Orthorhombic In2GaP2As from first principles

The starting structure is that of InP (Fm-3m), with 1/3 of the P replaced by As and 1/3 of the In replaced by Ga in one ordered arrangement.

How was it computed?
The geometry is from r2SCAN (VASP, 450 eV cutoff) under symmetry constraints. Values from PBEsol (VASP) and the machine-learned potential PET-OMat-S follow a separate relaxation.

Computing times, on virtual CPUs of a shared Intel Xeon server
Method | k-points | One run
r2SCAN (VASP) | 10×10×10 | not given
PBEsol (VASP) | 10×10×10 | not given
MS2 (GPAW) | 10×10×10 | 9.1 min on 8 CPUs
TASK (VASP) | 10×10×10 | not given
HSE06 (VASP) | 8×8×8 | not given
PET-OMat-S | n/a | under 1 s on 1 CPU
One run is the wall time to compute the 6-atom cell from scratch, at fixed geometry with those k-points, plus any analysis of its bands, orbitals and charges, which differs between methods. HSE06 (VASP) takes its exact exchange from every second k-point along each axis.

A machine-learned potential finds that this structure, once disturbed, distorts and gains at least 70 meV per atom. The formation energy's elemental references include orthorhombic P. Optical values are for the mean permittivity over polarisations, from direct transitions, broadened by 0.1 eV or more, and lack excitons, local fields and phonons. They have a k-mesh of their own (16×16×16), which can leave them a few per cent off. Free electrons have Gaussian fillings of 0.2 eV here, and an assumed damping of 0.1 eV. In tests on known metals, the reflectance of orange or red light was typically 5 points off, but up to 30 in coloured ones such as copper and gold. In tests on known crystals, the index and extinction at 193 nm were typically 0.1 off, and at times 0.6.

Where are the atoms?
The crystal is orthorhombic, Immm (No. 71), with a = 3.802 Å, b = 5.439 Å, c = 11.677 Å. Its sites are P 4j (0, 1/2, 0.1543); Ga 2c (0, 0, 1/2); As 2b (1/2, 0, 0); In 4i (0, 0, 0.1773).

What does the calculation predict?
Property | Method and value
Formation energy (eV/atom) | r2SCAN gives −0.056, PBEsol gives −0.021, PET-OMat-S gives 0.017
Volume per atom (Å³) | r2SCAN gives 20.12, PBEsol gives 19.74, PET-OMat-S gives 20.59
Reflectance at 589 nm (%) | r2SCAN gives 51.0, PBEsol gives 59.5
Refractive index at 589 nm | r2SCAN gives 4.87, PBEsol gives 5.00
Extinction coefficient at 193 nm | r2SCAN gives 1.83, PBEsol gives 2.33

It has no band gap in r2SCAN, and the states at the Fermi level are mainly P p and As p. It has none in HSE06 either. The tight-binding model GFN1-xTB has no result, as it failed a test of convergence.

What is known of its stability?
At 0 K, PBEsol finds no imaginary vibration at the zone centre, though PET-OMat-S finds it unstable, with imaginary vibration in a supercell of 48 atoms (down to 67i cm⁻¹).